Relaxed structures: MgCNi3

Biaxial strain was applied to MgCNi3 in the (001) plane. Positive strain is tensile. The atoms and the rest of the lattice relaxed, so that the only stress is the imposed one.

MgCNi3 (Pm-3m), -1% biaxial strain in the (001) plane, relaxed in PBEsol (our DFT code):
{"group": "P4/mmm", "cell": {"a": 3.734, "c": 3.797}, "sites": [["C", "1d", 0.5, 0.5, 0.5], ["Mg", "1a", 0, 0, 0], ["Ni", "1c", 0.5, 0.5, 0], ["Ni", "2e", 0, 0.5, 0.5]]}

MgCNi3 (Pm-3m), -1% biaxial strain in the (001) plane, relaxed in PBE (VASP):
{"group": "P4/mmm", "cell": {"a": 3.781, "c": 3.845}, "sites": [["C", "1d", 0.5, 0.5, 0.5], ["Mg", "1a", 0, 0, 0], ["Ni", "1c", 0.5, 0.5, 0], ["Ni", "2e", 0, 0.5, 0.5]]}

MgCNi3 (Pm-3m), +1% biaxial strain in the (001) plane, relaxed in PBEsol (our DFT code):
{"group": "P4/mmm", "cell": {"a": 3.81, "c": 3.748}, "sites": [["C", "1d", 0.5, 0.5, 0.5], ["Mg", "1a", 0, 0, 0], ["Ni", "1c", 0.5, 0.5, 0], ["Ni", "2e", 0, 0.5, 0.5]]}

MgCNi3 (Pm-3m), +1% biaxial strain in the (001) plane, relaxed in PBE (VASP):
{"group": "P4/mmm", "cell": {"a": 3.858, "c": 3.795}, "sites": [["C", "1d", 0.5, 0.5, 0.5], ["Mg", "1a", 0, 0, 0], ["Ni", "1c", 0.5, 0.5, 0], ["Ni", "2e", 0, 0.5, 0.5]]}

MgCNi3 (Pm-3m), +2% biaxial strain in the (001) plane, relaxed in PBEsol (our DFT code):
{"group": "P4/mmm", "cell": {"a": 3.848, "c": 3.726}, "sites": [["C", "1d", 0.5, 0.5, 0.5], ["Mg", "1a", 0, 0, 0], ["Ni", "1c", 0.5, 0.5, 0], ["Ni", "2e", 0, 0.5, 0.5]]}

MgCNi3 (Pm-3m), +2% biaxial strain in the (001) plane, relaxed in PBE (VASP):
{"group": "P4/mmm", "cell": {"a": 3.896, "c": 3.772}, "sites": [["C", "1d", 0.5, 0.5, 0.5], ["Mg", "1a", 0, 0, 0], ["Ni", "1c", 0.5, 0.5, 0], ["Ni", "2e", 0, 0.5, 0.5]]}

MgCNi3 (Pm-3m), +2% biaxial strain in the (001) plane, other dimensions held, relaxed in PBEsol (our DFT code):
{"group": "P4/mmm", "cell": {"a": 3.848, "c": 3.772}, "sites": [["C", "1d", 0.5, 0.5, 0.5], ["Mg", "1a", 0, 0, 0], ["Ni", "1c", 0.5, 0.5, 0], ["Ni", "2e", 0, 0.5, 0.5]]}

MgCNi3 (Pm-3m), +2% biaxial strain in the (001) plane, other dimensions held, relaxed in PBE (VASP):
{"group": "P4/mmm", "cell": {"a": 3.896, "c": 3.82}, "sites": [["C", "1d", 0.5, 0.5, 0.5], ["Mg", "1a", 0, 0, 0], ["Ni", "1c", 0.5, 0.5, 0], ["Ni", "2e", 0, 0.5, 0.5]]}
